Crystal record: PdCu2Al3 (P4/mmm)

This crystal was derived from PdNi2Al3 (P4/mmm) by replacing Ni by Cu.

r2SCAN: meta-GGA DFT (our DFT code), gave the structure
HSE06: hybrid DFT (our DFT code), relaxed for itself

Computing times, on virtual CPUs of a shared Intel Xeon server
Method | k-points | One run
r2SCAN (our DFT code) | 12×12×4 | 69 s on 1 CPU
OFR2 (VASP) | 12×12×4 | not given
r2SCAN+rVV10 (our DFT code) | 12×12×4 | 37 s on 1 CPU
HSE06 (our DFT code) | 10×10×3 | 87 s on 2 CPUs
One run is the wall time to compute the 6-atom cell from scratch, at fixed geometry with those k-points, plus any analysis of its bands, orbitals and charges, which differs between methods.

A machine-learned potential finds that this structure, once disturbed, distorts and gains at least 7 meV per atom. The plasma energy is the unscreened one, from the bands' slopes on the Fermi surface, which was sampled on a fine grid of its own, and not on the k-mesh. It is not the plasmon's energy, which is shifted by transitions between bands. Among metals that have been measured, Drude fits to optical data mostly come within 10% of such values for simple and noble metals. They are up to about 40% lower for transition metals and their compounds, and lower still for strongly correlated ones. The mean over directions is a root mean square. The product ρλ of resistivity and mean free path follows from the Fermi surface alone, which was sampled on a fine grid of its own, and not on the k-mesh. It assumes one mean free path λ for all electrons, and gives neither ρ nor λ by itself. The smaller it is, the less resistivity a thin film's or wire's surfaces add. As a guide to real films it is rough: among metals that have been measured, fits to resistivity against thickness match it for some, and are larger for most, at times tenfold. The mean over directions is a harmonic one. HSE06 tends to make a metal's bands too wide and its moments too large, so a GGA is often nearer to measurement.

Tetragonal, P4/mmm (No. 123), with a = 3.038 Å, c = 8.684 Å
Al 1d (1/2, 1/2, 1/2), 2h (1/2, 1/2, 0.173)
Cu 2g (0, 0, 0.340)
Pd 1a (0, 0, 0)

At 0 K, PBEsol in our DFT code finds no imaginary vibration at the zone centre, though the machine-learned potential SevenNet-l3i5 finds it unstable, with imaginary vibration in a supercell of 24 atoms (down to 47i cm⁻¹).

Property | r2SCAN | HSE06
Formation energy (eV/atom) | −0.448 | −0.489
Volume per atom (Å³) | 13.36 | 13.61
Drude plasma energy (mean over directions), in eV | 6.33 | n/a
Resistivity times mean free path, ρλ (mean over directions), in 10⁻¹⁶ Ω m² | 12.21 | n/a

It has no band gap in r2SCAN. It has none in HSE06 either. The force field EAM has no result, as it relaxes the parent to another structure.